Relaxed structures: SrZnO2

In SrZnO2, every Zn atom was replaced by Mg or Cd. Each began in the structure of SrZnO2, and the atoms and the lattice relaxed within its symmetry.

SrZnO2 (P3121), relaxed in vdW-DF3-opt2 (Quantum ESPRESSO):
{"group": "P3_121", "cell": {"a": 5.689, "c": 6.526}, "sites": [["O", "6c", 0.0933, 0.6838, 0.9444], ["Sr", "3a", 0, 0.3489, "2/3"], ["Zn", "3b", 0, 0.4023, "1/6"]]}

SrZnO2 (P3121), relaxed in r2SCAN+D4 (our DFT code):
{"group": "P3_121", "cell": {"a": 5.669, "c": 6.495}, "sites": [["O", "6c", 0.098, 0.6866, 0.9462], ["Sr", "3a", 0, 0.3484, "2/3"], ["Zn", "3b", 0, 0.4058, "1/6"]]}

SrMgO2 (P3121), relaxed in optB86b-vdW (VASP):
{"group": "P3_121", "cell": {"a": 5.707, "c": 6.55}, "sites": [["Mg", "3b", 0, 0.4122, "1/6"], ["O", "6c", 0.1011, 0.6855, 0.9471], ["Sr", "3a", 0, 0.3475, "2/3"]]}

SrMgO2 (P3121), relaxed in vdW-DF3-opt2 (Quantum ESPRESSO):
{"group": "P3_121", "cell": {"a": 5.7, "c": 6.551}, "sites": [["Mg", "3b", 0, 0.4114, "1/6"], ["O", "6c", 0.0996, 0.6843, 0.9464], ["Sr", "3a", 0, 0.3478, "2/3"]]}

SrMgO2 (P3121), relaxed in r2SCAN+D4 (our DFT code):
{"group": "P3_121", "cell": {"a": 5.682, "c": 6.523}, "sites": [["Mg", "3b", 0, 0.4133, "1/6"], ["O", "6c", 0.1028, 0.6863, 0.9476], ["Sr", "3a", 0, 0.3474, "2/3"]]}

SrCdO2 (P3121), relaxed in PBEsol (our DFT code):
{"group": "P3_121", "cell": {"a": 5.911, "c": 6.979}, "sites": [["Cd", "3b", 0, 0.3793, "1/6"], ["O", "6c", 0.0443, 0.6487, 0.9286], ["Sr", "3a", 0, 0.3589, "2/3"]]}

SrCdO2 (P3121), relaxed in optB86b-vdW (VASP):
{"group": "P3_121", "cell": {"a": 5.973, "c": 7.022}, "sites": [["Cd", "3b", 0, 0.3769, "1/6"], ["O", "6c", 0.0428, 0.6482, 0.9284], ["Sr", "3a", 0, 0.3585, "2/3"]]}

SrCdO2 (P3121), relaxed in vdW-DF3-opt2 (Quantum ESPRESSO):
{"group": "P3_121", "cell": {"a": 5.961, "c": 7.022}, "sites": [["Cd", "3b", 0, 0.3759, "1/6"], ["O", "6c", 0.0421, 0.6471, 0.9283], ["Sr", "3a", 0, 0.3587, "2/3"]]}

SrCdO2 (P3121), relaxed in r2SCAN+D4 (our DFT code):
{"group": "P3_121", "cell": {"a": 5.936, "c": 6.982}, "sites": [["Cd", "3b", 0, 0.3787, "1/6"], ["O", "6c", 0.0459, 0.6497, 0.9295], ["Sr", "3a", 0, 0.358, "2/3"]]}

SrCdO2 (P3121), held on the lattice of SrZnO2, relaxed in r2SCAN (our DFT code):
{"group": "P3_121", "cell": {"a": 5.681, "c": 6.516}, "sites": [["Cd", "3b", 0, 0.3408, "1/6"], ["O", "6c", 0.0452, 0.6373, 0.9392], ["Sr", "3a", 0, 0.3507, "2/3"]]}

SrCdO2 (P3121), held on the lattice of SrZnO2, relaxed in PBEsol (our DFT code):
{"group": "P3_121", "cell": {"a": 5.653, "c": 6.493}, "sites": [["Cd", "3b", 0, 0.3366, "1/6"], ["O", "6c", 0.0445, 0.6353, 0.9397], ["Sr", "3a", 0, 0.3508, "2/3"]]}

SrCdO2 (P3121), held on the lattice of SrZnO2, relaxed in optB86b-vdW (VASP):
{"group": "P3_121", "cell": {"a": 5.703, "c": 6.538}, "sites": [["Cd", "3b", 0, 0.3335, "1/6"], ["O", "6c", 0.0432, 0.6344, 0.9405], ["Sr", "3a", 0, 0.3513, "2/3"]]}

SrCdO2 (P3121), held on the lattice of SrZnO2, relaxed in vdW-DF3-opt2 (Quantum ESPRESSO):
{"group": "P3_121", "cell": {"a": 5.689, "c": 6.527}, "sites": [["Cd", "3b", 0, 0.3289, "1/6"], ["O", "6c", 0.044, 0.6328, 0.9413], ["Sr", "3a", 0, 0.3509, "2/3"]]}

SrCdO2 (P3121), held on the lattice of SrZnO2, relaxed in r2SCAN+D4 (our DFT code):
{"group": "P3_121", "cell": {"a": 5.669, "c": 6.495}, "sites": [["Cd", "3b", 0, 0.3377, "1/6"], ["O", "6c", 0.0455, 0.6364, 0.94], ["Sr", "3a", 0, 0.3503, "2/3"]]}
